Relaxed structures: Sc2InN3

In Sc2InN3, one In atom in 6 was replaced by Al, Zn or Cd. All runs used one cell of 36 atoms, in which the atoms and the lattice relaxed.

Zn substituting for In in Sc2InN3 (P-3m1), 1 in 6, relaxed in PBE (Quantum ESPRESSO):
{"group": "P31m", "cell": {"a": 5.594, "c": 15.736}, "sites": [["In", "2b", "1/3", "2/3", 0.0873], ["In", "3c", 0, 0.6686, 0.9156], ["N", "1a", 0, 0, 0.336], ["N", "1a", 0, 0, 0.8253], ["N", "2b", "1/3", "2/3", 0.3363], ["N", "2b", "1/3", "2/3", 0.8246], ["N", "3c", 0, 0.3333, 0.4998], ["N", "3c", 0, 0.3336, 0.0005], ["N", "3c", 0, 0.6667, 0.6635], ["N", "3c", 0, 0.6679, 0.1749], ["Sc", "1a", 0, 0, 0.5816], ["Sc", "2b", "1/3", "2/3", 0.5815], ["Sc", "3c", 0, 0.3313, 0.2508], ["Sc", "3c", 0, 0.3339, 0.7471], ["Sc", "3c", 0, 0.6662, 0.4164], ["Zn", "1a", 0, 0, 0.0923]]}

Cd substituting for In in Sc2InN3 (P-3m1), 1 in 6, relaxed in PBE (Quantum ESPRESSO):
{"group": "P31m", "cell": {"a": 5.618, "c": 15.821}, "sites": [["Cd", "1a", 0, 0, 0.0888], ["In", "2b", "1/3", "2/3", 0.0877], ["In", "3c", 0, 0.6683, 0.913], ["N", "1a", 0, 0, 0.3376], ["N", "1a", 0, 0, 0.8249], ["N", "2b", "1/3", "2/3", 0.3385], ["N", "2b", "1/3", "2/3", 0.8224], ["N", "3c", 0, 0.3333, 0.5006], ["N", "3c", 0, 0.345, 0.9971], ["N", "3c", 0, 0.6566, 0.1785], ["N", "3c", 0, 0.6668, 0.6631], ["Sc", "1a", 0, 0, 0.5817], ["Sc", "2b", "1/3", "2/3", 0.5815], ["Sc", "3c", 0, 0.3314, 0.2531], ["Sc", "3c", 0, 0.3346, 0.7459], ["Sc", "3c", 0, 0.6659, 0.4176]]}
